Relaxed structures: Bi2STe2

In a sheet of Bi2STe2, every Bi atom was replaced by Ga, As or In. Each began in the structure of Bi2STe2, and the atoms and the in-plane lattice relaxed within its symmetry.

A sheet of Ga2STe2, unstable to distortion according to a learned potential, relaxed in PBE (VASP):
5
Lattice="3.8409 0 0 -1.9204 3.3263 0 0 0 19.3273" pbc="T T F"
Te 1.92 1.109 6.365
Ga 0 2.218 7.936
Te 0 0 9.826
Ga 1.92 1.109 11.911
S 0 2.218 12.959
